InSc2AlAs4 (P3m1)

InSc2AlAs4 was built from InGa2AlN4 (P3m1; itself made from GaN by substitution) by replacing Ga by Sc, then replacing N by As.

We optimised the atoms and lattice with plane-wave PBE in VASP, keeping the symmetry. We then ran the hybrid PBE0 (PySCF) on the result. For comparison we relaxed it with the machine-learned potential SevenNet-l3i5.

Computing times, on virtual CPUs of a shared server
Method | k-points | One run
PBE (VASP) | 7×7×2 | not given
PBE0 (PySCF) | 4×4×1 | 2 h on 1 CPU
SevenNet-l3i5 | n/a | under 1 s on 1 CPU
One run is the wall time to compute the 8-atom cell from scratch, at fixed geometry with those k-points, plus any analysis of its bands, orbitals and charges, which differs between methods.

The PBE0 k-mesh misses a band edge, which was reached by a step of 0.28 eV along the PBE bands.

The crystal is trigonal (P3m1). Its primitive cell in extended XYZ format, in Å:
8
Lattice="4.2864 0 0 -2.1432 3.7121 0 0 0 13.8985" pbc="T T T"
As 0 0 6.095
As 2.143 1.237 2.48
As 0 0 13.14
As 2.143 1.237 9.6
Al 2.143 1.237 13.879
Sc 2.143 1.237 6.953
Sc 0 0 10.453
In 0 0 3.417

Sc has 4 As at 2.62 to 2.69 Å; Al has 4 As at 2.50 to 2.58 Å; In has 4 As at 2.65 to 2.68 Å.

At 0 K, PBE finds no imaginary vibration at the zone centre.

Property | Method and value
Band gap (eV) | PBE gives 0.92, PBE0 gives 2.24
Formation energy (eV/atom) | PBE gives −0.589, SevenNet-l3i5 gives −0.573
Volume per atom (Å³) | PBE gives 27.64, SevenNet-l3i5 gives 27.72
Bulk modulus (GPa) | PBE gives 55, SevenNet-l3i5 gives 50
Harmonic-mean electron mass (m_e) | PBE gives 0.670
Harmonic-mean hole mass (m_e) | PBE gives 0.28
Shear modulus (GPa) | PBE gives 15, SevenNet-l3i5 gives 10

In PBE the gap is indirect; the valence edge is mainly As p; the conduction edge is mainly Sc d.